Relaxed structures: MgY4Zn2Al

In MgY4Zn2Al, every Mg atom was replaced by Li, Cd or In. Each began in the structure of MgY4Zn2Al, and the atoms and the lattice relaxed within its symmetry.

MgY4Zn2Al (R-3m), relaxed in SG4 (VASP):
{"group": "R-3m", "cell": {"a": 5.088, "c": 25.008}, "sites": [["Al", "3b", 0, 0, 0.5], ["Mg", "3a", 0, 0, 0], ["Y", "6c", 0, 0, 0.1283], ["Y", "6c", 0, 0, 0.3786], ["Zn", "6c", 0, 0, 0.2555]]}

MgY4Zn2Al (R-3m), relaxed in r2SCAN+D3(BJ) (our DFT code):
{"group": "R-3m", "cell": {"a": 5.109, "c": 25.125}, "sites": [["Al", "3b", 0, 0, 0.5], ["Mg", "3a", 0, 0, 0], ["Y", "6c", 0, 0, 0.1284], ["Y", "6c", 0, 0, 0.3788], ["Zn", "6c", 0, 0, 0.2568]]}

MgY4Zn2Al (R-3m), relaxed in HSE06 (our DFT code):
{"group": "R-3m", "cell": {"a": 5.156, "c": 25.356}, "sites": [["Al", "3b", 0, 0, 0.5], ["Mg", "3a", 0, 0, 0], ["Y", "6c", 0, 0, 0.128], ["Y", "6c", 0, 0, 0.3786], ["Zn", "6c", 0, 0, 0.2568]]}

MgY4Zn2Al (R-3m), relaxed in HISS (our DFT code):
{"group": "R-3m", "cell": {"a": 5.157, "c": 25.358}, "sites": [["Al", "3b", 0, 0, 0.5], ["Mg", "3a", 0, 0, 0], ["Y", "6c", 0, 0, 0.1279], ["Y", "6c", 0, 0, 0.3786], ["Zn", "6c", 0, 0, 0.257]]}

LiY4Zn2Al (R-3m), relaxed in PBEsol (our DFT code):
{"group": "R-3m", "cell": {"a": 5.028, "c": 24.79}, "sites": [["Al", "3b", 0, 0, 0.5], ["Li", "3a", 0, 0, 0], ["Y", "6c", 0, 0, 0.1265], ["Y", "6c", 0, 0, 0.3767], ["Zn", "6c", 0, 0, 0.2525]]}

LiY4Zn2Al (R-3m), relaxed in SG4 (VASP):
{"group": "R-3m", "cell": {"a": 5.039, "c": 24.839}, "sites": [["Al", "3b", 0, 0, 0.5], ["Li", "3a", 0, 0, 0], ["Y", "6c", 0, 0, 0.1265], ["Y", "6c", 0, 0, 0.3767], ["Zn", "6c", 0, 0, 0.2523]]}

LiY4Zn2Al (R-3m), relaxed in r2SCAN+D3(BJ) (our DFT code):
{"group": "R-3m", "cell": {"a": 5.062, "c": 24.957}, "sites": [["Al", "3b", 0, 0, 0.5], ["Li", "3a", 0, 0, 0], ["Y", "6c", 0, 0, 0.1265], ["Y", "6c", 0, 0, 0.3767], ["Zn", "6c", 0, 0, 0.2531]]}

LiY4Zn2Al (R-3m), relaxed in HSE06 (our DFT code):
{"group": "R-3m", "cell": {"a": 5.115, "c": 25.228}, "sites": [["Al", "3b", 0, 0, 0.5], ["Li", "3a", 0, 0, 0], ["Y", "6c", 0, 0, 0.127], ["Y", "6c", 0, 0, 0.3771], ["Zn", "6c", 0, 0, 0.2533]]}

LiY4Zn2Al (R-3m), relaxed in HISS (our DFT code):
{"group": "R-3m", "cell": {"a": 5.117, "c": 25.226}, "sites": [["Al", "3b", 0, 0, 0.5], ["Li", "3a", 0, 0, 0], ["Y", "6c", 0, 0, 0.1267], ["Y", "6c", 0, 0, 0.3769], ["Zn", "6c", 0, 0, 0.2535]]}

CdY4Zn2Al (R-3m), relaxed in PBEsol (our DFT code):
{"group": "R-3m", "cell": {"a": 5.064, "c": 24.838}, "sites": [["Al", "3b", 0, 0, 0.5], ["Cd", "3a", 0, 0, 0], ["Y", "6c", 0, 0, 0.127], ["Y", "6c", 0, 0, 0.377], ["Zn", "6c", 0, 0, 0.2505]]}

CdY4Zn2Al (R-3m), relaxed in SG4 (VASP):
{"group": "R-3m", "cell": {"a": 5.074, "c": 24.881}, "sites": [["Al", "3b", 0, 0, 0.5], ["Cd", "3a", 0, 0, 0], ["Y", "6c", 0, 0, 0.127], ["Y", "6c", 0, 0, 0.377], ["Zn", "6c", 0, 0, 0.2506]]}

CdY4Zn2Al (R-3m), relaxed in r2SCAN+D3(BJ) (our DFT code):
{"group": "R-3m", "cell": {"a": 5.093, "c": 24.962}, "sites": [["Al", "3b", 0, 0, 0.5], ["Cd", "3a", 0, 0, 0], ["Y", "6c", 0, 0, 0.127], ["Y", "6c", 0, 0, 0.377], ["Zn", "6c", 0, 0, 0.2509]]}

CdY4Zn2Al (R-3m), relaxed in HSE06 (our DFT code):
{"group": "R-3m", "cell": {"a": 5.144, "c": 25.207}, "sites": [["Al", "3b", 0, 0, 0.5], ["Cd", "3a", 0, 0, 0], ["Y", "6c", 0, 0, 0.1271], ["Y", "6c", 0, 0, 0.3771], ["Zn", "6c", 0, 0, 0.2513]]}

CdY4Zn2Al (R-3m), relaxed in HISS (our DFT code):
{"group": "R-3m", "cell": {"a": 5.142, "c": 25.193}, "sites": [["Al", "3b", 0, 0, 0.5], ["Cd", "3a", 0, 0, 0], ["Y", "6c", 0, 0, 0.1269], ["Y", "6c", 0, 0, 0.377], ["Zn", "6c", 0, 0, 0.2513]]}

InY4Zn2Al (R-3m), relaxed in PBEsol (our DFT code):
{"group": "R-3m", "cell": {"a": 5.073, "c": 24.883}, "sites": [["Al", "3b", 0, 0, 0.5], ["In", "3a", 0, 0, 0], ["Y", "6c", 0, 0, 0.1275], ["Y", "6c", 0, 0, 0.3776], ["Zn", "6c", 0, 0, 0.2494]]}

InY4Zn2Al (R-3m), relaxed in SG4 (VASP):
{"group": "R-3m", "cell": {"a": 5.081, "c": 24.91}, "sites": [["Al", "3b", 0, 0, 0.5], ["In", "3a", 0, 0, 0], ["Y", "6c", 0, 0, 0.1275], ["Y", "6c", 0, 0, 0.3776], ["Zn", "6c", 0, 0, 0.2496]]}

InY4Zn2Al (R-3m), relaxed in r2SCAN+D3(BJ) (our DFT code):
{"group": "R-3m", "cell": {"a": 5.1, "c": 25.023}, "sites": [["Al", "3b", 0, 0, 0.5], ["In", "3a", 0, 0, 0], ["Y", "6c", 0, 0, 0.1275], ["Y", "6c", 0, 0, 0.3777], ["Zn", "6c", 0, 0, 0.2492]]}

InY4Zn2Al (R-3m), relaxed in HSE06 (our DFT code):
{"group": "R-3m", "cell": {"a": 5.14, "c": 25.228}, "sites": [["Al", "3b", 0, 0, 0.5], ["In", "3a", 0, 0, 0], ["Y", "6c", 0, 0, 0.1276], ["Y", "6c", 0, 0, 0.3778], ["Zn", "6c", 0, 0, 0.2494]]}

InY4Zn2Al (R-3m), relaxed in HISS (our DFT code):
{"group": "R-3m", "cell": {"a": 5.137, "c": 25.203}, "sites": [["Al", "3b", 0, 0, 0.5], ["In", "3a", 0, 0, 0], ["Y", "6c", 0, 0, 0.1275], ["Y", "6c", 0, 0, 0.3777], ["Zn", "6c", 0, 0, 0.2492]]}
